Relaxed structures: Ba3Mg3SbAs2H3

In Ba3Mg3SbAs2H3, every Mg atom was replaced by Zn or Cd. Each began in the structure of Ba3Mg3SbAs2H3, and the atoms and the lattice relaxed within its symmetry.

Ba3Mg3SbAs2H3 (R3), relaxed in PBEsol+D3(BJ) (GPAW) (doubtful: it relaxed to a cell whose proportions differ from the given one's by over 8%):
{"group": "R3", "cell": {"a": 7.885, "c": 14.139}, "sites": [["As", "3a", 0, 0, 0.153], ["As", "3a", 0, 0, 0.4864], ["Ba", "9b", 0.001, 0.3369, 0.6622], ["H", "9b", 0.0036, 0.6698, 0.3142], ["Mg", "9b", 0.0136, 0.6795, 0.1729], ["Sb", "3a", 0, 0, 0.8215]]}

Ba3Mg3SbAs2H3 (R3), relaxed in r2SCAN+SOC (our DFT code):
{"group": "R3", "cell": {"a": 7.938, "c": 15.611}, "sites": [["As", "3a", 0, 0, 0.4834], ["As", "3a", 0, 0, 0.8147], ["Ba", "9b", 0.0031, 0.3293, 0.3338], ["H", "9b", 0.009, 0.6742, 0.6371], ["Mg", "9b", 0.0172, 0.6822, 0.5145], ["Sb", "3a", 0, 0, 0.1547]]}

Ba3Mg3SbAs2H3 (R3), relaxed in TM (VASP):
{"group": "R3", "cell": {"a": 7.939, "c": 14.945}, "sites": [["As", "3a", 0, 0, 0.4852], ["As", "3a", 0, 0, 0.8172], ["Ba", "9b", 0.0027, 0.3389, 0.9979], ["H", "9b", 0.0063, 0.6717, 0.6411], ["Mg", "9b", 0.0157, 0.6811, 0.5117], ["Sb", "3a", 0, 0, 0.1544]]}

Ba3Mg3SbAs2H3 (R3), relaxed in HSE06 (VASP):
{"group": "R3", "cell": {"a": 7.927, "c": 15.507}, "sites": [["As", "3a", 0, 0, 0.4831], ["As", "3a", 0, 0, 0.8144], ["Ba", "9b", 0.0031, 0.3293, 0.3335], ["H", "9b", 0.0088, 0.674, 0.638], ["Mg", "9b", 0.0173, 0.6822, 0.5141], ["Sb", "3a", 0, 0, 0.1546]]}

Ba3Mg3SbAs2H3 (R3), relaxed in HSEsol (our DFT code):
{"group": "R3", "cell": {"a": 7.892, "c": 15.113}, "sites": [["As", "3a", 0, 0, 0.1505], ["As", "3a", 0, 0, 0.4821], ["Ba", "9b", 0.003, 0.33, 0.9988], ["H", "9b", 0.0072, 0.6726, 0.307], ["Mg", "9b", 0.0161, 0.6813, 0.1793], ["Sb", "3a", 0, 0, 0.821]]}

Ba3Mg3SbAs2H3 (R3), relaxed in WC (SIESTA):
{"group": "R3", "cell": {"a": 7.952, "c": 15.049}, "sites": [["As", "3a", 0, 0, 0.4821], ["As", "3a", 0, 0, 0.8138], ["Ba", "9b", 0.003, 0.3299, 0.332], ["H", "9b", 0.0071, 0.6724, 0.6422], ["Mg", "9b", 0.0161, 0.6812, 0.5123], ["Sb", "3a", 0, 0, 0.1536]]}

Ba3Zn3SbAs2H3 (R3), relaxed in PBEsol (our DFT code):
{"group": "R3", "cell": {"a": 7.565, "c": 15.017}, "sites": [["As", "3a", 0, 0, 0.1529], ["As", "3a", 0, 0, 0.4824], ["Ba", "9b", 0.003, 0.3418, 0.6664], ["H", "9b", 0.01, 0.6723, 0.2994], ["Sb", "3a", 0, 0, 0.8207], ["Zn", "9b", 0.0173, 0.6815, 0.1853]]}

Ba3Zn3SbAs2H3 (R3), relaxed in PBEsol+D3(BJ) (GPAW):
{"group": "R3", "cell": {"a": 7.497, "c": 14.656}, "sites": [["As", "3a", 0, 0, 0.4865], ["As", "3a", 0, 0, 0.8164], ["Ba", "9b", 0.0024, 0.3411, 0.9989], ["H", "9b", 0.009, 0.6713, 0.6343], ["Sb", "3a", 0, 0, 0.1537], ["Zn", "9b", 0.0161, 0.6805, 0.5175]]}

Ba3Zn3SbAs2H3 (R3), relaxed in r2SCAN+SOC (our DFT code):
{"group": "R3", "cell": {"a": 7.631, "c": 15.429}, "sites": [["As", "3a", 0, 0, 0.4867], ["As", "3a", 0, 0, 0.8163], ["Ba", "9b", 0.0033, 0.3421, 0.0006], ["H", "9b", 0.0109, 0.6734, 0.6303], ["Sb", "3a", 0, 0, 0.1548], ["Zn", "9b", 0.0178, 0.6819, 0.5195]]}

Ba3Zn3SbAs2H3 (R3), relaxed in HSE06 (VASP):
{"group": "R3", "cell": {"a": 7.647, "c": 15.404}, "sites": [["As", "3a", 0, 0, 0.1525], ["As", "3a", 0, 0, 0.482], ["Ba", "9b", 0.0035, 0.3421, 0.667], ["H", "9b", 0.0109, 0.6735, 0.2984], ["Sb", "3a", 0, 0, 0.8212], ["Zn", "9b", 0.0179, 0.682, 0.1856]]}

Ba3Zn3SbAs2H3 (R3), relaxed in HSEsol (our DFT code):
{"group": "R3", "cell": {"a": 7.57, "c": 15.13}, "sites": [["As", "3a", 0, 0, 0.4863], ["As", "3a", 0, 0, 0.8159], ["Ba", "9b", 0.0031, 0.3418, 0.9998], ["H", "9b", 0.0101, 0.6726, 0.6324], ["Sb", "3a", 0, 0, 0.1543], ["Zn", "9b", 0.0173, 0.6815, 0.5187]]}

Ba3Zn3SbAs2H3 (R3), relaxed in WC (SIESTA):
{"group": "R3", "cell": {"a": 7.636, "c": 14.958}, "sites": [["As", "3a", 0, 0, 0.1514], ["As", "3a", 0, 0, 0.4812], ["Ba", "9b", 0.0028, 0.3416, 0.6663], ["H", "9b", 0.0098, 0.6722, 0.3002], ["Sb", "3a", 0, 0, 0.8197], ["Zn", "9b", 0.0169, 0.6808, 0.1857]]}

Ba3Cd3SbAs2H3 (R3), relaxed in PBEsol (our DFT code):
{"group": "R3", "cell": {"a": 7.926, "c": 15.233}, "sites": [["As", "3a", 0, 0, 0.1434], ["As", "3a", 0, 0, 0.4704], ["Ba", "9b", 0.005, 0.3279, 0.0013], ["Cd", "9b", 0.0177, 0.6811, 0.1829], ["H", "9b", 0.0118, 0.6744, 0.3086], ["Sb", "3a", 0, 0, 0.8166]]}

Ba3Cd3SbAs2H3 (R3), relaxed in PBEsol+D3(BJ) (GPAW):
{"group": "R3", "cell": {"a": 7.86, "c": 14.71}, "sites": [["As", "3a", 0, 0, 0.4777], ["As", "3a", 0, 0, 0.8058], ["Ba", "9b", 0.0043, 0.3422, 0.9992], ["Cd", "9b", 0.0158, 0.6798, 0.5146], ["H", "9b", 0.0094, 0.6725, 0.645], ["Sb", "3a", 0, 0, 0.1492]]}

Ba3Cd3SbAs2H3 (R3), relaxed in r2SCAN+SOC (our DFT code):
{"group": "R3", "cell": {"a": 8.0, "c": 15.709}, "sites": [["As", "3a", 0, 0, 0.1441], ["As", "3a", 0, 0, 0.4719], ["Ba", "9b", 0.0051, 0.3279, 0.0023], ["Cd", "9b", 0.0179, 0.6815, 0.1833], ["H", "9b", 0.0127, 0.6754, 0.306], ["Sb", "3a", 0, 0, 0.8179]]}

Ba3Cd3SbAs2H3 (R3), relaxed in TM (VASP):
{"group": "R3", "cell": {"a": 7.992, "c": 15.074}, "sites": [["As", "3a", 0, 0, 0.1453], ["As", "3a", 0, 0, 0.4747], ["Ba", "9b", 0.004, 0.3291, 0.9994], ["Cd", "9b", 0.0155, 0.6801, 0.1804], ["H", "9b", 0.0087, 0.674, 0.3106], ["Sb", "3a", 0, 0, 0.8177]]}

Ba3Cd3SbAs2H3 (R3), relaxed in HSE06 (VASP):
{"group": "R3", "cell": {"a": 7.992, "c": 15.776}, "sites": [["As", "3a", 0, 0, 0.4763], ["As", "3a", 0, 0, 0.8037], ["Ba", "9b", 0.0051, 0.3272, 0.3365], ["Cd", "9b", 0.0184, 0.6817, 0.5166], ["H", "9b", 0.0137, 0.6761, 0.6394], ["Sb", "3a", 0, 0, 0.1513]]}

Ba3Cd3SbAs2H3 (R3), relaxed in HSEsol (our DFT code):
{"group": "R3", "cell": {"a": 7.913, "c": 15.392}, "sites": [["As", "3a", 0, 0, 0.4773], ["As", "3a", 0, 0, 0.8048], ["Ba", "9b", 0.005, 0.3279, 0.3351], ["Cd", "9b", 0.0176, 0.6811, 0.5162], ["H", "9b", 0.0121, 0.6747, 0.6407], ["Sb", "3a", 0, 0, 0.1508]]}

Ba3Cd3SbAs2H3 (R3), relaxed in WC (SIESTA):
{"group": "R3", "cell": {"a": 7.955, "c": 15.288}, "sites": [["As", "3a", 0, 0, 0.4754], ["As", "3a", 0, 0, 0.8028], ["Ba", "9b", 0.0048, 0.3277, 0.3344], ["Cd", "9b", 0.0183, 0.6816, 0.5171], ["H", "9b", 0.0119, 0.6746, 0.6424], ["Sb", "3a", 0, 0, 0.1491]]}

Ba3Cd3SbAs2H3 (R3), held on the lattice of Ba3Mg3SbAs2H3, relaxed in r2SCAN (our DFT code):
{"group": "R3", "cell": {"a": 7.938, "c": 15.62}, "sites": [["As", "3a", 0, 0, 0.4775], ["As", "3a", 0, 0, 0.8051], ["Ba", "9b", 0.005, 0.328, 0.3352], ["Cd", "9b", 0.0179, 0.6814, 0.5166], ["H", "9b", 0.0125, 0.675, 0.64], ["Sb", "3a", 0, 0, 0.1509]]}

Ba3Cd3SbAs2H3 (R3), held on the lattice of Ba3Mg3SbAs2H3, relaxed in PBEsol (our DFT code):
{"group": "R3", "cell": {"a": 7.92, "c": 14.886}, "sites": [["As", "3a", 0, 0, 0.1436], ["As", "3a", 0, 0, 0.4714], ["Ba", "9b", 0.0048, 0.3429, 0.6667], ["Cd", "9b", 0.0167, 0.6804, 0.1819], ["H", "9b", 0.0103, 0.6733, 0.3107], ["Sb", "3a", 0, 0, 0.816]]}

Ba3Cd3SbAs2H3 (R3), held on the lattice of Ba3Mg3SbAs2H3, relaxed in PBEsol+D3(BJ) (GPAW) (doubtful: it relaxed to a cell whose proportions differ from the given one's by over 8%):
{"group": "R3", "cell": {"a": 7.885, "c": 14.139}, "sites": [["As", "3a", 0, 0, 0.4785], ["As", "3a", 0, 0, 0.8081], ["Ba", "9b", 0.0029, 0.3405, 0.9974], ["Cd", "9b", 0.0141, 0.6788, 0.5119], ["H", "9b", 0.007, 0.671, 0.6486], ["Sb", "3a", 0, 0, 0.1489]]}

Ba3Cd3SbAs2H3 (R3), held on the lattice of Ba3Mg3SbAs2H3, relaxed in r2SCAN+SOC (our DFT code):
{"group": "R3", "cell": {"a": 7.938, "c": 15.61}, "sites": [["As", "3a", 0, 0, 0.1442], ["As", "3a", 0, 0, 0.4718], ["Ba", "9b", 0.005, 0.328, 0.0019], ["Cd", "9b", 0.0179, 0.6814, 0.1832], ["H", "9b", 0.0124, 0.675, 0.3066], ["Sb", "3a", 0, 0, 0.8176]]}

Ba3Cd3SbAs2H3 (R3), held on the lattice of Ba3Mg3SbAs2H3, relaxed in TM (VASP):
{"group": "R3", "cell": {"a": 7.939, "c": 14.944}, "sites": [["As", "3a", 0, 0, 0.4791], ["As", "3a", 0, 0, 0.8077], ["Ba", "9b", 0.0039, 0.3416, 0.9989], ["Cd", "9b", 0.0154, 0.6797, 0.5134], ["H", "9b", 0.0093, 0.6727, 0.6449], ["Sb", "3a", 0, 0, 0.1506]]}

Ba3Cd3SbAs2H3 (R3), held on the lattice of Ba3Mg3SbAs2H3, relaxed in HSE06 (VASP):
{"group": "R3", "cell": {"a": 7.926, "c": 15.507}, "sites": [["As", "3a", 0, 0, 0.1434], ["As", "3a", 0, 0, 0.4707], ["Ba", "9b", 0.0049, 0.3276, 0.002], ["Cd", "9b", 0.0179, 0.6813, 0.1829], ["H", "9b", 0.0127, 0.6751, 0.3076], ["Sb", "3a", 0, 0, 0.8173]]}

Ba3Cd3SbAs2H3 (R3), held on the lattice of Ba3Mg3SbAs2H3, relaxed in HSEsol (our DFT code):
{"group": "R3", "cell": {"a": 7.893, "c": 15.108}, "sites": [["As", "3a", 0, 0, 0.4776], ["As", "3a", 0, 0, 0.8055], ["Ba", "9b", 0.0048, 0.3285, 0.334], ["Cd", "9b", 0.0169, 0.6807, 0.5154], ["H", "9b", 0.0108, 0.6738, 0.6424], ["Sb", "3a", 0, 0, 0.1503]]}

Ba3Cd3SbAs2H3 (R3), held on the lattice of Ba3Mg3SbAs2H3, relaxed in WC (SIESTA):
{"group": "R3", "cell": {"a": 7.952, "c": 15.051}, "sites": [["As", "3a", 0, 0, 0.4755], ["As", "3a", 0, 0, 0.8031], ["Ba", "9b", 0.0047, 0.328, 0.3336], ["Cd", "9b", 0.0177, 0.6812, 0.5165], ["H", "9b", 0.0111, 0.674, 0.6438], ["Sb", "3a", 0, 0, 0.1487]]}
